Relaxed structures: ZrRuAl

In ZrRuAl, every Zr atom was replaced by Ti, Nb or Ta. Each began in the structure of ZrRuAl, and the atoms and the lattice relaxed within its symmetry.

ZrRuAl (Cmcm), relaxed in AM05 (VASP):
{"group": "Cmcm", "cell": {"a": 4.096, "b": 9.226, "c": 5.333}, "sites": [["Al", "4a", 0, 0, 0], ["Ru", "4c", 0, 0.4087, 0.25], ["Zr", "4c", 0, 0.2868, 0.75]]}

ZrRuAl (Cmcm), relaxed in r2SCAN+SOC (our DFT code):
{"group": "Cmcm", "cell": {"a": 4.098, "b": 9.346, "c": 5.372}, "sites": [["Al", "4a", 0, 0, 0], ["Ru", "4c", 0, 0.4094, 0.25], ["Zr", "4c", 0, 0.2862, 0.75]]}

ZrRuAl (Cmcm), relaxed in HISS (our DFT code):
{"group": "Cmcm", "cell": {"a": 4.076, "b": 9.281, "c": 5.35}, "sites": [["Al", "4a", 0, 0, 0], ["Ru", "4c", 0, 0.4104, 0.25], ["Zr", "4c", 0, 0.2847, 0.75]]}

ZrRuAl (Cmcm), relaxed in HSE06 (our DFT code):
{"group": "Cmcm", "cell": {"a": 4.086, "b": 9.299, "c": 5.359}, "sites": [["Al", "4a", 0, 0, 0], ["Ru", "4c", 0, 0.4095, 0.25], ["Zr", "4c", 0, 0.2848, 0.75]]}

TiRuAl (Cmcm), relaxed in PBEsol (our DFT code):
{"group": "Cmcm", "cell": {"a": 4.097, "b": 8.429, "c": 5.195}, "sites": [["Al", "4a", 0, 0, 0], ["Ru", "4c", 0, 0.3995, 0.25], ["Ti", "4c", 0, 0.2888, 0.75]]}

TiRuAl (Cmcm), relaxed in AM05 (VASP):
{"group": "Cmcm", "cell": {"a": 4.103, "b": 8.4, "c": 5.192}, "sites": [["Al", "4a", 0, 0, 0], ["Ru", "4c", 0, 0.3991, 0.25], ["Ti", "4c", 0, 0.2892, 0.75]]}

TiRuAl (Cmcm), relaxed in r2SCAN+SOC (our DFT code):
{"group": "Cmcm", "cell": {"a": 4.103, "b": 8.503, "c": 5.218}, "sites": [["Al", "4a", 0, 0, 0], ["Ru", "4c", 0, 0.4, 0.25], ["Ti", "4c", 0, 0.2885, 0.75]]}

TiRuAl (Cmcm), relaxed in HSE06 (our DFT code):
{"group": "Cmcm", "cell": {"a": 4.078, "b": 8.504, "c": 5.197}, "sites": [["Al", "4a", 0, 0, 0], ["Ru", "4c", 0, 0.4013, 0.25], ["Ti", "4c", 0, 0.2871, 0.75]]}

NbRuAl (Cmcm), relaxed in PBEsol (our DFT code):
{"group": "Cmcm", "cell": {"a": 4.179, "b": 8.617, "c": 5.178}, "sites": [["Al", "4a", 0, 0, 0], ["Nb", "4c", 0, 0.2906, 0.75], ["Ru", "4c", 0, 0.3944, 0.25]]}

NbRuAl (Cmcm), relaxed in AM05 (VASP):
{"group": "Cmcm", "cell": {"a": 4.185, "b": 8.612, "c": 5.18}, "sites": [["Al", "4a", 0, 0, 0], ["Nb", "4c", 0, 0.2908, 0.75], ["Ru", "4c", 0, 0.3948, 0.25]]}

NbRuAl (Cmcm), relaxed in r2SCAN+SOC (our DFT code):
{"group": "Cmcm", "cell": {"a": 4.195, "b": 8.667, "c": 5.208}, "sites": [["Al", "4a", 0, 0, 0], ["Nb", "4c", 0, 0.2905, 0.75], ["Ru", "4c", 0, 0.3946, 0.25]]}

NbRuAl (Cmcm), relaxed in HSE06 (our DFT code):
{"group": "Cmcm", "cell": {"a": 4.176, "b": 8.643, "c": 5.179}, "sites": [["Al", "4a", 0, 0, 0], ["Nb", "4c", 0, 0.2892, 0.75], ["Ru", "4c", 0, 0.3951, 0.25]]}

TaRuAl (Cmcm), relaxed in PBEsol (our DFT code):
{"group": "Cmcm", "cell": {"a": 4.177, "b": 8.665, "c": 5.141}, "sites": [["Al", "4a", 0, 0, 0], ["Ru", "4c", 0, 0.3965, 0.25], ["Ta", "4c", 0, 0.2899, 0.75]]}

TaRuAl (Cmcm), relaxed in AM05 (VASP):
{"group": "Cmcm", "cell": {"a": 4.178, "b": 8.637, "c": 5.138}, "sites": [["Al", "4a", 0, 0, 0], ["Ru", "4c", 0, 0.3963, 0.25], ["Ta", "4c", 0, 0.2901, 0.75]]}

TaRuAl (Cmcm), relaxed in r2SCAN+SOC (our DFT code):
{"group": "Cmcm", "cell": {"a": 4.19, "b": 8.697, "c": 5.163}, "sites": [["Al", "4a", 0, 0, 0], ["Ru", "4c", 0, 0.3967, 0.25], ["Ta", "4c", 0, 0.2899, 0.75]]}

TaRuAl (Cmcm), relaxed in HISS (our DFT code):
{"group": "Cmcm", "cell": {"a": 4.156, "b": 8.687, "c": 5.127}, "sites": [["Al", "4a", 0, 0, 0], ["Ru", "4c", 0, 0.3973, 0.25], ["Ta", "4c", 0, 0.2886, 0.75]]}

TaRuAl (Cmcm), relaxed in HSE06 (our DFT code):
{"group": "Cmcm", "cell": {"a": 4.172, "b": 8.711, "c": 5.142}, "sites": [["Al", "4a", 0, 0, 0], ["Ru", "4c", 0, 0.3971, 0.25], ["Ta", "4c", 0, 0.2888, 0.75]]}

NbRuAl (Cmcm), held on the lattice of ZrRuAl, relaxed in r2SCAN (our DFT code):
{"group": "Cmcm", "cell": {"a": 4.098, "b": 9.344, "c": 5.372}, "sites": [["Al", "4a", 0, 0, 0], ["Nb", "4c", 0, 0.2842, 0.75], ["Ru", "4c", 0, 0.3915, 0.25]]}

NbRuAl (Cmcm), held on the lattice of ZrRuAl, relaxed in PBEsol (our DFT code):
{"group": "Cmcm", "cell": {"a": 4.091, "b": 9.249, "c": 5.337}, "sites": [["Al", "4a", 0, 0, 0], ["Nb", "4c", 0, 0.285, 0.75], ["Ru", "4c", 0, 0.3915, 0.25]]}

NbRuAl (Cmcm), held on the lattice of ZrRuAl, relaxed in AM05 (VASP):
{"group": "Cmcm", "cell": {"a": 4.096, "b": 9.229, "c": 5.332}, "sites": [["Al", "4a", 0, 0, 0], ["Nb", "4c", 0, 0.2855, 0.75], ["Ru", "4c", 0, 0.3923, 0.25]]}

NbRuAl (Cmcm), held on the lattice of ZrRuAl, relaxed in r2SCAN+SOC (our DFT code):
{"group": "Cmcm", "cell": {"a": 4.098, "b": 9.346, "c": 5.372}, "sites": [["Al", "4a", 0, 0, 0], ["Nb", "4c", 0, 0.2842, 0.75], ["Ru", "4c", 0, 0.3917, 0.25]]}

NbRuAl (Cmcm), held on the lattice of ZrRuAl, relaxed in HSE06 (our DFT code):
{"group": "Cmcm", "cell": {"a": 4.086, "b": 9.299, "c": 5.36}, "sites": [["Al", "4a", 0, 0, 0], ["Nb", "4c", 0, 0.2826, 0.75], ["Ru", "4c", 0, 0.3922, 0.25]]}
